Relaxed structures: Cr

In pure Cr, a fraction x of the Cr atoms was replaced by Mo. Every composition used one cell of 4 atoms, and the atoms and the lattice relaxed.

Cr3Mo (Fm-3m), relaxed in PBEsol (VASP):
{"group": "Fm-3m", "cell": {"a": 5.807}, "sites": [["Cr", "4b", 0, 0, 0.5], ["Cr", "8c", 0.25, 0.25, 0.25], ["Mo", "4a", 0, 0, 0]]}

Cr3Mo (Fm-3m), relaxed in LAK (VASP):
{"group": "Fm-3m", "cell": {"a": 5.919}, "sites": [["Cr", "4b", 0, 0, 0.5], ["Cr", "8c", 0.25, 0.25, 0.25], ["Mo", "4a", 0, 0, 0]]}

CrMo (Pm-3m), relaxed in PBEsol (VASP):
{"group": "Pm-3m", "cell": {"a": 2.984}, "sites": [["Cr", "1b", 0.5, 0.5, 0.5], ["Mo", "1a", 0, 0, 0]]}

CrMo (Pm-3m), relaxed in PBE (GPAW):
{"group": "Pm-3m", "cell": {"a": 3.016}, "sites": [["Cr", "1b", 0.5, 0.5, 0.5], ["Mo", "1a", 0, 0, 0]]}

CrMo (Pm-3m), relaxed in LAK (VASP):
{"group": "Pm-3m", "cell": {"a": 3.045}, "sites": [["Cr", "1b", 0.5, 0.5, 0.5], ["Mo", "1a", 0, 0, 0]]}

CrMo3 (Fm-3m), relaxed in PBEsol (VASP):
{"group": "Fm-3m", "cell": {"a": 6.125}, "sites": [["Cr", "4a", 0, 0, 0], ["Mo", "4b", 0, 0, 0.5], ["Mo", "8c", 0.25, 0.25, 0.25]]}

CrMo3 (Fm-3m), relaxed in LAK (VASP):
{"group": "Fm-3m", "cell": {"a": 6.25}, "sites": [["Cr", "4a", 0, 0, 0], ["Mo", "4b", 0, 0, 0.5], ["Mo", "8c", 0.25, 0.25, 0.25]]}
